Relaxed structures: BaTe2

The amount of Cs in BaTe2 was varied, by putting it in place of one Ba atom in cells of 24 and 12 atoms. In each cell the atoms and the lattice relaxed.

BaTe2 (I4/mcm), relaxed in r2SCAN (VASP):
{"group": "I4/mcm", "cell": {"a": 7.25, "c": 9.021}, "sites": [["Ba", "4a", 0, 0, 0.25], ["Te", "8h", 0.1364, 0.3636, 0.5]]}

Cs substituting for Ba in BaTe2 (I4/mcm), 12.5% Cs, relaxed in r2SCAN (VASP):
{"group": "I422", "cell": {"a": 10.2, "c": 18.603}, "sites": [["Ba", "2b", 0, 0, 0.5], ["Ba", "4c", 0, 0.5, 0], ["Ba", "4d", 0, 0.5, 0.25], ["Ba", "4e", 0, 0, 0.2466], ["Cs", "2a", 0, 0, 0], ["Te", "16k", 0.1106, 0.2512, 0.6266], ["Te", "16k", 0.116, 0.2611, 0.1288]]}

Cs substituting for Ba in BaTe2 (I4/mcm), 12.5% Cs, relaxed in PBEsol (GPAW):
{"group": "I422", "cell": {"a": 9.896, "c": 18.604}, "sites": [["Ba", "2b", 0, 0, 0.5], ["Ba", "4c", 0, 0.5, 0], ["Ba", "4d", 0, 0.5, 0.25], ["Ba", "4e", 0, 0, 0.2473], ["Cs", "2a", 0, 0, 0], ["Te", "16k", 0.1053, 0.254, 0.6264], ["Te", "16k", 0.1124, 0.2619, 0.1285]]}

Cs substituting for Ba in BaTe2 (I4/mcm), 25% Cs, relaxed in r2SCAN (VASP):
{"group": "P422", "cell": {"a": 7.149, "c": 9.666}, "sites": [["Ba", "1a", 0, 0, 0], ["Ba", "1c", 0.5, 0.5, 0], ["Ba", "1d", 0.5, 0.5, 0.5], ["Cs", "1b", 0, 0, 0.5], ["Te", "8p", 0.1486, 0.3732, 0.239]]}

Cs substituting for Ba in BaTe2 (I4/mcm), 25% Cs, relaxed in PBEsol (GPAW):
{"group": "P422", "cell": {"a": 6.911, "c": 9.701}, "sites": [["Ba", "1a", 0, 0, 0], ["Ba", "1c", 0.5, 0.5, 0], ["Ba", "1d", 0.5, 0.5, 0.5], ["Cs", "1b", 0, 0, 0.5], ["Te", "8p", 0.1563, 0.3701, 0.2402]]}
